Computed properties of Zn3SnS4 (I-42m)

This crystal was derived from Cd3SnTe4 (I-42m) by replacing Cd by Zn, then replacing Te by S.

Method
Structure relaxed by HSE06 in a DFT program. Relaxed separately: r2SCAN, the machine-learned potential PET-OMat-S and PBEsol.

Computing times, on virtual CPUs of a shared AMD EPYC server
Method | k-points | One run
HSE06 | 6×6×6 | 66 s on 4 CPUs
PBEsol | 6×6×6 | 27 s on 1 CPU
r2SCAN | 6×6×6 | 55 s on 1 CPU
PET-OMat-S | n/a | under 1 s on 1 CPU
One run is the wall time to compute the 8-atom cell from scratch, at fixed geometry with those k-points, plus any analysis of its bands, orbitals and charges, which differs between methods.

The formation energy's elemental references include the S8 molecule.

Properties
Property | HSE06 | r2SCAN | PET-OMat-S | PBEsol
Band gap (eV) | 1.74 | 1.27 | n/a | 0.94
Formation energy (eV/atom) | −0.676 | −0.702 | −0.595 | −0.586
Volume per atom (Å³) | 22.93 | 22.54 | 23.22 | 22.08
Mean static permittivity | n/a | n/a | n/a | 12.8
Harmonic-mean electron mass (m_e) | n/a | 0.467 | n/a | 0.491
Harmonic-mean hole mass (m_e) | n/a | 0.79 | n/a | 0.76
Mean electronic permittivity | n/a | n/a | n/a | 7.48
Highest TO phonon at Γ (cm⁻¹) | 305 | 308 | 290 | 306

In HSE06 the gap is indirect.

Stability
At 0 K, HSE06 finds no imaginary vibration at the zone centre, though PBEsol finds it unstable against strain.

Structure
The crystal is tetragonal, I-42m (No. 121), with a = 5.734 Å, c = 11.161 Å. Its sites are Zn 2a (0, 0, 0), 4d (0, 1/2, 1/4); Sn 2b (0, 0, 1/2); S 8i (0.281, 0.281, 0.3607). Zn has 4 S at 2.36 to 2.39 Å; Sn has 4 S at 2.76 Å.